Relaxed structures: LiCa2RuO6

A uniaxial stress strained LiCa2RuO6 along [110]. Positive strain is tensile. The atoms and the rest of the lattice relaxed, so that the only stress is the imposed one.

LiCa2RuO6 (I4/m), -0.8% uniaxial strain along [110], spin-polarized, relaxed in r2SCAN:
{"group": "C2/m", "cell": {"a": 7.4, "b": 7.922, "c": 5.253, "beta": 134.69}, "sites": [["Ca", "4h", 0, 0.2503, 0.5], ["Li", "2a", 0, 0, 0], ["O", "4g", 0, 0.2599, 0], ["O", "4i", 0.1738, 0.5, 0.8642], ["O", "4i", 0.1921, 0, 0.5196], ["Ru", "2b", 0, 0.5, 0]]}

LiCa2RuO6 (I4/m), -0.8% uniaxial strain along [110], spin-polarized, relaxed in PBEsol:
{"group": "C2/m", "cell": {"a": 7.381, "b": 7.856, "c": 5.238, "beta": 134.71}, "sites": [["Ca", "4h", 0, 0.2504, 0.5], ["Li", "2a", 0, 0, 0], ["O", "4g", 0, 0.2589, 0], ["O", "4i", 0.1735, 0.5, 0.8619], ["O", "4i", 0.1903, 0, 0.5181], ["Ru", "2b", 0, 0.5, 0]]}

LiCa2RuO6 (I4/m), -0.8% uniaxial strain along [110], spin-polarized, relaxed in HSE06 (doubtful: the cells may differ in a second way, such as a distortion that only some of them made, so their differences needn't come from the stated change):
{"group": "C2/m", "cell": {"a": 7.412, "b": 7.923, "c": 5.273, "beta": 134.39}, "sites": [["Ca", "4h", 0, 0.2478, 0.5], ["Li", "2a", 0, 0, 0], ["O", "4g", 0, 0.262, 0], ["O", "4i", 0.1685, 0.5, 0.8655], ["O", "4i", 0.1943, 0, 0.5247], ["Ru", "2b", 0, 0.5, 0]]}

LiCa2RuO6 (I4/m), +0.8% uniaxial strain along [110], spin-polarized, relaxed in r2SCAN:
{"group": "C2/m", "cell": {"a": 7.452, "b": 7.869, "c": 5.289, "beta": 134.7}, "sites": [["Ca", "4h", 0, 0.2504, 0.5], ["Li", "2a", 0, 0, 0], ["O", "4g", 0, 0.2592, 0], ["O", "4i", 0.1735, 0.5, 0.8656], ["O", "4i", 0.1937, 0, 0.5215], ["Ru", "2b", 0, 0.5, 0]]}

LiCa2RuO6 (I4/m), +0.8% uniaxial strain along [110], spin-polarized, relaxed in PBEsol:
{"group": "C2/m", "cell": {"a": 7.436, "b": 7.799, "c": 5.277, "beta": 134.71}, "sites": [["Ca", "4h", 0, 0.2504, 0.5], ["Li", "2a", 0, 0, 0], ["O", "4g", 0, 0.258, 0], ["O", "4i", 0.1734, 0.5, 0.8637], ["O", "4i", 0.1922, 0, 0.5201], ["Ru", "2b", 0, 0.5, 0]]}

LiCa2RuO6 (I4/m), +0.8% uniaxial strain along [110], spin-polarized, relaxed in HSE06 (doubtful: the cells may differ in a second way, such as a distortion that only some of them made, so their differences needn't come from the stated change):
{"group": "C2/m", "cell": {"a": 7.372, "b": 7.948, "c": 5.254, "beta": 134.21}, "sites": [["Ca", "4h", 0, 0.2478, 0.5], ["Li", "2a", 0, 0, 0], ["O", "4g", 0, 0.2623, 0], ["O", "4i", 0.1693, 0.5, 0.8653], ["O", "4i", 0.1942, 0, 0.5247], ["Ru", "2b", 0, 0.5, 0]]}

LiCa2RuO6 (I4/m), +1.6% uniaxial strain along [110], spin-polarized, relaxed in r2SCAN:
{"group": "C2/m", "cell": {"a": 7.444, "b": 7.843, "c": 5.304, "beta": 134.41}, "sites": [["Ca", "4h", 0, 0.2507, 0.5], ["Li", "2a", 0, 0, 0], ["O", "4g", 0, 0.2587, 0], ["O", "4i", 0.1739, 0.5, 0.866], ["O", "4i", 0.1954, 0, 0.524], ["Ru", "2b", 0, 0.5, 0]]}

LiCa2RuO6 (I4/m), +1.6% uniaxial strain along [110], spin-polarized, relaxed in PBEsol:
{"group": "C2/m", "cell": {"a": 7.432, "b": 7.771, "c": 5.293, "beta": 134.43}, "sites": [["Ca", "4h", 0, 0.2508, 0.5], ["Li", "2a", 0, 0, 0], ["O", "4g", 0, 0.2576, 0], ["O", "4i", 0.1738, 0.5, 0.8642], ["O", "4i", 0.194, 0, 0.5228], ["Ru", "2b", 0, 0.5, 0]]}

LiCa2RuO6 (I4/m), +1.6% uniaxial strain along [110], spin-polarized, relaxed in HSE06 (doubtful: the cells may differ in a second way, such as a distortion that only some of them made, so their differences needn't come from the stated change):
{"group": "C2/m", "cell": {"a": 7.372, "b": 7.916, "c": 5.273, "beta": 133.96}, "sites": [["Ca", "4h", 0, 0.2483, 0.5], ["Li", "2a", 0, 0, 0], ["O", "4g", 0, 0.2618, 0], ["O", "4i", 0.1698, 0.5, 0.8658], ["O", "4i", 0.196, 0, 0.5276], ["Ru", "2b", 0, 0.5, 0]]}

LiCa2RuO6 (I4/m), +1.6% uniaxial strain along [110], other dimensions held, spin-polarized, relaxed in r2SCAN:
{"group": "C2/m", "cell": {"a": 7.459, "b": 7.896, "c": 5.317, "beta": 134.55}, "sites": [["Ca", "4h", 0, 0.2507, 0.5], ["Li", "2a", 0, 0, 0], ["O", "4g", 0, 0.2597, 0], ["O", "4i", 0.1729, 0.5, 0.8652], ["O", "4i", 0.1947, 0, 0.5243], ["Ru", "2b", 0, 0.5, 0]]}

LiCa2RuO6 (I4/m), +1.6% uniaxial strain along [110], other dimensions held, spin-polarized, relaxed in PBEsol:
{"group": "C2/m", "cell": {"a": 7.441, "b": 7.827, "c": 5.304, "beta": 134.55}, "sites": [["Ca", "4h", 0, 0.2509, 0.5], ["Li", "2a", 0, 0, 0], ["O", "4g", 0, 0.2586, 0], ["O", "4i", 0.1728, 0.5, 0.8631], ["O", "4i", 0.1932, 0, 0.5231], ["Ru", "2b", 0, 0.5, 0]]}

LiCa2RuO6 (I4/m), +1.6% uniaxial strain along [110], other dimensions held, spin-polarized, relaxed in HSE06 (doubtful: the cells may differ in a second way, such as a distortion that only some of them made, so their differences needn't come from the stated change):
{"group": "C2/m", "cell": {"a": 7.472, "b": 7.886, "c": 5.326, "beta": 134.55}, "sites": [["Ca", "4h", 0, 0.2481, 0.5], ["Li", "2a", 0, 0, 0], ["O", "4g", 0, 0.2616, 0], ["O", "4i", 0.1675, 0.5, 0.8664], ["O", "4i", 0.1952, 0, 0.5269], ["Ru", "2b", 0, 0.5, 0]]}
